Relaxed structures: AlAs

Films of AlAs with (110) faces were cut to different thicknesses. Each has the bulk's composition, and bare surfaces. The in-plane lattice was held at the bulk's, and all atoms relaxed.

AlAs (F-43m), relaxed in vdW-DF (SIESTA):
{"group": "F-43m", "cell": {"a": 5.827}, "sites": [["Al", "4d", 0.25, 0.25, 0.75], ["As", "4a", 0, 0, 0]]}

The (110) surface of AlAs (F-43m), 4.0 Å film, relaxed in LDA (GPAW):
4
Lattice="5.6364 0 0 0 3.9855 0 0 0 15.0088" pbc="T T F"
As 2.582 1.993 6.282
Al 1.645 0 7.273
Al 4.463 1.993 7.736
As 5.4 0 8.727

The (110) surface of AlAs (F-43m), 4.0 Å film, relaxed in r2SCAN+D3(BJ) (GPAW):
4
Lattice="5.6582 0 0 0 4.001 0 0 0 15.0088" pbc="T T F"
As 2.603 2 6.278
Al 1.641 0 7.247
Al 4.47 2 7.762
As 5.432 0 8.73

The (110) surface of AlAs (F-43m), 4.0 Å film, relaxed in vdW-DF (SIESTA):
4
Lattice="5.8274 0 0 0 4.1206 0 0 0 15.0088" pbc="T T F"
As 2.694 2.06 6.23
Al 1.677 0 7.217
Al 4.59 2.06 7.791
As 5.608 0 8.779

The (110) surface of AlAs (F-43m), 6.0 Å film, relaxed in r2SCAN (VASP):
6
Lattice="5.6766 0 0 0 4.0139 0 0 0 17.0176" pbc="T T F"
As 2.848 2.007 6.291
Al 1.636 0 6.886
As 5.474 0 8.509
Al 4.007 2.007 8.509
Al 1.636 0 10.132
As 2.848 2.007 10.727

The (110) surface of AlAs (F-43m), 6.0 Å film, relaxed in LDA (GPAW):
6
Lattice="5.6364 0 0 0 3.9855 0 0 0 17.0176" pbc="T T F"
As 2.841 1.993 6.295
Al 1.628 0 6.909
As 5.42 0 8.509
Al 3.959 1.993 8.509
Al 1.628 0 10.109
As 2.841 1.993 10.722

The (110) surface of AlAs (F-43m), 6.0 Å film, relaxed in r2SCAN+D3(BJ) (GPAW):
6
Lattice="5.6582 0 0 0 4.001 0 0 0 17.0176" pbc="T T F"
As 2.844 2 6.285
Al 1.628 0 6.881
As 5.457 0 8.509
Al 3.99 2 8.509
Al 1.628 0 10.137
As 2.844 2 10.732

The (110) surface of AlAs (F-43m), 6.0 Å film, relaxed in vdW-DF (SIESTA):
6
Lattice="5.8274 0 0 0 4.1206 0 0 0 17.0176" pbc="T T F"
As 2.936 2.06 6.215
Al 1.668 0 6.821
As 5.621 0 8.509
Al 4.111 2.06 8.509
Al 1.668 0 10.197
As 2.936 2.06 10.803

The (110) surface of AlAs (F-43m), 8.0 Å film, relaxed in LDA (GPAW):
8
Lattice="5.6364 0 0 0 3.9855 0 0 0 19.0264" pbc="T T F"
As 2.84 1.993 6.284
Al 1.698 0 7.029
Al 4.065 1.993 8.393
As 5.487 0 8.576
As 2.669 1.993 10.45
Al 1.247 0 10.634
Al 4.517 1.993 11.997
As 0.022 0 12.742

The (110) surface of AlAs (F-43m), 8.0 Å film, relaxed in r2SCAN+D3(BJ) (GPAW):
8
Lattice="5.6582 0 0 0 4.001 0 0 0 19.0264" pbc="T T F"
As 2.845 2 6.268
Al 1.694 0 6.988
Al 4.088 2 8.385
As 5.519 0 8.563
As 2.69 2 10.463
Al 1.259 0 10.642
Al 4.523 2 12.039
As 0.016 0 12.758

The (110) surface of AlAs (F-43m), 8.0 Å film, relaxed in vdW-DF (SIESTA):
8
Lattice="5.8274 0 0 0 4.1206 0 0 0 19.0264" pbc="T T F"
As 2.94 2.06 6.17
Al 1.729 0 6.893
Al 4.213 2.06 8.357
As 5.686 0 8.535
As 2.772 2.06 10.492
Al 1.299 0 10.67
Al 4.643 2.06 12.134
As 0.026 0 12.856

The (110) surface of AlAs (F-43m), 10.0 Å film, relaxed in r2SCAN (VASP):
10
Lattice="5.6766 0 0 0 4.0139 0 0 0 21.0352" pbc="T T F"
As 2.891 2.007 6.295
Al 1.729 0 6.968
Al 4.119 2.007 8.432
As 5.546 0 8.513
Al 1.311 0 10.518
As 2.76 2.007 10.518
As 5.546 0 12.522
Al 4.119 2.007 12.603
Al 1.729 0 14.067
As 2.891 2.007 14.74

The (110) surface of AlAs (F-43m), 10.0 Å film, relaxed in LDA (GPAW):
10
Lattice="5.6364 0 0 0 3.9855 0 0 0 21.0352" pbc="T T F"
As 2.885 1.993 6.315
Al 1.727 0 7.012
Al 4.08 1.993 8.448
As 5.497 0 8.529
Al 1.296 0 10.518
As 2.735 1.993 10.518
As 5.497 0 12.506
Al 4.08 1.993 12.587
Al 1.727 0 14.024
As 2.885 1.993 14.72

The (110) surface of AlAs (F-43m), 10.0 Å film, relaxed in r2SCAN+D3(BJ) (GPAW):
10
Lattice="5.6582 0 0 0 4.001 0 0 0 21.0352" pbc="T T F"
As 2.887 2 6.292
Al 1.721 0 6.967
Al 4.103 2 8.434
As 5.528 0 8.517
Al 1.306 0 10.518
As 2.751 2 10.518
As 5.528 0 12.518
Al 4.103 2 12.601
Al 1.721 0 14.068
As 2.887 2 14.743

The (110) surface of AlAs (F-43m), 10.0 Å film, relaxed in vdW-DF (SIESTA):
10
Lattice="5.8274 0 0 0 4.1206 0 0 0 21.0352" pbc="T T F"
As 2.982 2.06 6.164
Al 1.759 0 6.844
Al 4.228 2.06 8.378
As 5.696 0 8.461
Al 1.346 0 10.518
As 2.831 2.06 10.518
As 5.696 0 12.574
Al 4.228 2.06 12.658
Al 1.759 0 14.191
As 2.982 2.06 14.871
